Relaxed structures: CuAlSTe

In CuAlSTe, every Al atom was replaced by Ga or In. Each began in the structure of CuAlSTe, and the atoms and the lattice relaxed within its symmetry.

CuAlSTe (I212121), relaxed in optPBE-vdW (VASP):
{"group": "I2_12_12_1", "cell": {"a": 5.739, "b": 5.779, "c": 11.333}, "sites": [["Al", "4c", 0, 0.25, 0.1109], ["Cu", "4c", 0, 0.25, 0.6009], ["S", "4b", 0.25, 0.4828, 0], ["Te", "4a", 0.2379, 0, 0.75]]}

CuAlSTe (I212121), relaxed in LDA (Quantum ESPRESSO):
{"group": "I2_12_12_1", "cell": {"a": 5.55, "b": 5.595, "c": 11.098}, "sites": [["Al", "4c", 0, 0.25, 0.6391], ["Cu", "4c", 0, 0.25, 0.1522], ["S", "4a", 0.2441, 0.5, 0.75], ["Te", "4b", 0.25, 0.0186, 0]]}

CuGaSTe (I212121), relaxed in optPBE-vdW (VASP):
{"group": "I2_12_12_1", "cell": {"a": 5.735, "b": 5.805, "c": 11.478}, "sites": [["Cu", "4c", 0, 0.25, 0.5985], ["Ga", "4c", 0, 0.25, 0.1153], ["S", "4b", 0.25, 0.4923, 0], ["Te", "4a", 0.2279, 0, 0.75]]}

CuGaSTe (I212121), relaxed in LDA (Quantum ESPRESSO):
{"group": "I2_12_12_1", "cell": {"a": 5.553, "b": 5.591, "c": 11.143}, "sites": [["Cu", "4c", 0, 0.25, 0.5966], ["Ga", "4c", 0, 0.25, 0.1146], ["S", "4b", 0.25, 0.4979, 0], ["Te", "4a", 0.225, 0, 0.75]]}

CuInSTe (I212121), relaxed in optPBE-vdW (VASP):
{"group": "I2_12_12_1", "cell": {"a": 5.952, "b": 5.984, "c": 12.014}, "sites": [["Cu", "4c", 0, 0.25, 0.1517], ["In", "4c", 0, 0.25, 0.6334], ["S", "4a", 0.2299, 0.5, 0.25], ["Te", "4b", 0.25, 0.0459, 0]]}

CuInSTe (I212121), relaxed in LDA (Quantum ESPRESSO):
{"group": "I2_12_12_1", "cell": {"a": 5.743, "b": 5.797, "c": 11.604}, "sites": [["Cu", "4c", 0, 0.25, 0.1527], ["In", "4c", 0, 0.25, 0.6343], ["S", "4a", 0.2247, 0.5, 0.25], ["Te", "4b", 0.25, 0.0488, 0]]}

CuGaSTe (I212121), held on the lattice of CuAlSTe, relaxed in optPBE-vdW (VASP):
{"group": "I2_12_12_1", "cell": {"a": 5.739, "b": 5.78, "c": 11.333}, "sites": [["Cu", "4c", 0, 0.25, 0.5981], ["Ga", "4c", 0, 0.25, 0.1153], ["S", "4b", 0.25, 0.4923, 0], ["Te", "4a", 0.2278, 0, 0.75]]}

CuGaSTe (I212121), held on the lattice of CuAlSTe, relaxed in LDA (Quantum ESPRESSO):
{"group": "I2_12_12_1", "cell": {"a": 5.551, "b": 5.595, "c": 11.098}, "sites": [["Cu", "4c", 0, 0.25, 0.1531], ["Ga", "4c", 0, 0.25, 0.6356], ["S", "4a", 0.2484, 0.5, 0.75], ["Te", "4b", 0.25, 0.0243, 0]]}
